Relaxed structures: CdZnS2

In CdZnS2, one S atom in 18 (next to 3 Cd and 1 Zn) was replaced by Se, Br or Bi. All runs used one cell of 36 atoms, in which the atoms and the lattice relaxed.

Se substituting for S (next to 3 Cd and 1 Zn) in CdZnS2 (P3m1), 1 in 18, relaxed in PBEsol (VASP):
{"group": "R3m", "cell": {"a": 11.838, "c": 19.659}, "sites": [["Cd", "9b", 0.1047, 0.5524, 0.0048], ["Cd", "9b", 0.11, 0.555, 0.6681], ["Cd", "9b", 0.111, 0.2221, 0.6695], ["S", "3a", 0, 0, 0.6184], ["S", "3a", 0, 0, 0.9515], ["S", "9b", 0.1098, 0.5549, 0.7961], ["S", "9b", 0.1105, 0.5552, 0.1321], ["S", "9b", 0.111, 0.5555, 0.4643], ["S", "18c", 0.0006, 0.3345, 0.2846], ["Se", "3a", 0, 0, 0.2844], ["Zn", "3a", 0, 0, 0.1612], ["Zn", "3a", 0, 0, 0.5002], ["Zn", "3a", 0, 0, 0.8336], ["Zn", "18c", 0, 0.3328, 0.1668]]}

Br substituting for S (next to 3 Cd and 1 Zn) in CdZnS2 (P3m1), 1 in 18, relaxed in PBEsol (VASP):
{"group": "R3m", "cell": {"a": 11.874, "c": 19.815}, "sites": [["Br", "3a", 0, 0, 0.2843], ["Cd", "9b", 0.0888, 0.5444, 0.0087], ["Cd", "9b", 0.1099, 0.555, 0.3353], ["Cd", "9b", 0.1105, 0.2211, 0.0027], ["S", "3a", 0, 0, 0.6186], ["S", "3a", 0, 0, 0.9505], ["S", "9b", 0.1094, 0.5547, 0.797], ["S", "9b", 0.1108, 0.5554, 0.1335], ["S", "9b", 0.111, 0.222, 0.7966], ["S", "18c", 0.0004, 0.335, 0.6174], ["Zn", "3a", 0, 0, 0.1509], ["Zn", "3a", 0, 0, 0.5012], ["Zn", "3a", 0, 0, 0.8326], ["Zn", "18c", 0.0005, 0.3355, 0.4997]]}

Bi substituting for S (next to 3 Cd and 1 Zn) in CdZnS2 (P3m1), 1 in 18, spin-polarized, relaxed in PBEsol (VASP):
{"group": "R3m", "cell": {"a": 11.831, "c": 19.943}, "sites": [["Bi", "3a", 0, 0, 0.2775], ["Cd", "9b", 0.1004, 0.5502, 0.013], ["Cd", "9b", 0.1067, 0.5533, 0.6639], ["Cd", "9b", 0.1096, 0.5548, 0.337], ["S", "3a", 0, 0, 0.6206], ["S", "3a", 0, 0, 0.9504], ["S", "9b", 0.106, 0.553, 0.7906], ["S", "9b", 0.109, 0.5545, 0.1372], ["S", "9b", 0.1101, 0.555, 0.4643], ["S", "18c", 0.0043, 0.3348, 0.2842], ["Zn", "3a", 0, 0, 0.1476], ["Zn", "3a", 0, 0, 0.5033], ["Zn", "3a", 0, 0, 0.8338], ["Zn", "18c", 0.0003, 0.3303, 0.1676]]}
